Relaxed structures: Ti3Nb2Ru5

Films of Ti3Nb2Ru5 with (101) faces were cut to different thicknesses. Each has the bulk's composition, and bare surfaces. Indices refer to the conventional cell of the ordered crystal (P4/mmm). On the cubic axes of the simpler crystal in which Ti and Nb aren't told apart, (101) is of the type {510}. The in-plane lattice was held at the bulk's, and all atoms relaxed.

The (101) surface of Ti3Nb2Ru5 (P4/mmm), 6.0 Å film, relaxed in r2SCAN:
20
Lattice="15.9712 0 0 0 3.0858 0 0 0 18.4391" pbc="T T F"
Ru 9.26 1.543 6.595
Ti 1.538 0 6.84
Ru 12.656 1.543 7.151
Nb 4.583 0 7.27
Ti 7.589 0 7.668
Ru 15.908 1.543 7.806
Nb 10.771 0 7.95
Ru 2.824 1.543 8.488
Ti 13.909 0 8.668
Ru 5.862 1.543 8.995
Ru 8.922 1.543 9.444
Ti 0.875 0 9.771
Ru 11.96 1.543 9.951
Nb 4.013 0 10.489
Ru 14.847 1.543 10.633
Ti 7.194 0 10.771
Nb 10.201 0 11.169
Ru 2.128 1.543 11.288
Ti 13.246 0 11.599
Ru 5.524 1.543 11.844

The (101) surface of Ti3Nb2Ru5 (P4/mmm), 6.0 Å film, relaxed in PBEsol:
20
Lattice="15.8911 0 0 0 3.0638 0 0 0 18.4391" pbc="T T F"
Ru 9.203 1.532 6.605
Ti 1.555 0 6.863
Ru 12.599 1.532 7.16
Nb 4.557 0 7.289
Ti 7.531 0 7.677
Ru 15.83 1.532 7.814
Nb 10.709 0 7.948
Ru 2.808 1.532 8.511
Ti 13.842 0 8.669
Ru 5.833 1.532 9.012
Ru 8.876 1.532 9.427
Ti 0.867 0 9.77
Ru 11.902 1.532 9.928
Nb 4 0 10.491
Ru 14.771 1.532 10.625
Ti 7.178 0 10.762
Nb 10.152 0 11.15
Ru 2.11 1.532 11.279
Ti 13.155 0 11.576
Ru 5.506 1.532 11.834

The (101) surface of Ti3Nb2Ru5 (P4/mmm), 12.0 Å film, relaxed in r2SCAN:
40
Lattice="15.9712 0 0 0 3.0858 0 0 0 24.4518" pbc="T T F"
Ti 1.068 0 6.536
Ru 9.501 1.543 6.722
Ru 12.695 1.543 7.323
Nb 4.472 0 7.354
Ti 7.786 0 7.664
Ru 15.576 1.543 7.695
Ru 2.446 1.543 8.118
Nb 10.861 0 8.21
Ti 13.856 0 8.907
Ru 6.11 1.543 8.885
Ti 0.847 0 9.5
Ru 9 1.543 9.554
Nb 4.021 0 9.884
Ru 12.043 1.543 10.18
Ti 7.119 0 10.718
Ru 15.042 1.543 10.74
Ru 2.093 1.543 11.254
Nb 10.186 0 11.438
Ru 5.307 1.543 11.902
Ti 13.282 0 11.952
Ti 0.315 0 12.499
Ru 8.29 1.543 12.55
Nb 3.411 0 13.014
Ru 11.503 1.543 13.198
Ti 6.477 0 13.734
Ru 14.526 1.543 13.712
Ru 1.554 1.543 14.272
Nb 9.576 0 14.568
Ru 4.597 1.543 14.898
Ti 12.749 0 14.952
Ti 15.712 0 15.545
Ru 7.486 1.543 15.567
Nb 2.736 0 16.242
Ru 11.15 1.543 16.333
Ti 5.81 0 16.788
Ru 13.991 1.543 16.756
Nb 9.125 0 17.098
Ru 0.901 1.543 17.129
Ru 4.096 1.543 17.73
Ti 12.529 0 17.915

The (101) surface of Ti3Nb2Ru5 (P4/mmm), 12.0 Å film, relaxed in PBEsol:
40
Lattice="15.8911 0 0 0 3.0638 0 0 0 24.4518" pbc="T T F"
Ti 1.092 0 6.58
Ru 9.455 1.532 6.757
Nb 4.464 0 7.372
Ru 12.642 1.532 7.353
Ti 7.741 0 7.684
Ru 15.507 1.532 7.718
Nb 10.809 0 8.239
Ru 2.448 1.532 8.159
Ti 13.792 0 8.932
Ru 6.073 1.532 8.91
Ti 0.851 0 9.522
Ru 8.948 1.532 9.563
Nb 4.003 0 9.916
Ru 11.989 1.532 10.19
Ti 7.082 0 10.726
Ru 14.97 1.532 10.749
Ru 2.081 1.532 11.263
Nb 10.133 0 11.439
Ru 5.286 1.532 11.908
Ti 13.215 0 11.952
Ti 0.314 0 12.5
Ru 8.242 1.532 12.544
Nb 3.395 0 13.012
Ru 11.447 1.532 13.189
Ti 6.446 0 13.726
Ru 14.449 1.532 13.703
Ru 1.539 1.532 14.261
Nb 9.525 0 14.536
Ti 12.677 0 14.93
Ru 4.58 1.532 14.889
Ti 15.627 0 15.519
Ru 7.455 1.532 15.542
Nb 2.719 0 16.213
Ru 11.081 1.532 16.293
Ru 13.912 1.532 16.734
Ti 5.787 0 16.768
Nb 9.064 0 17.079
Ru 0.887 1.532 17.099
Ru 4.073 1.532 17.695
Ti 12.437 0 17.872
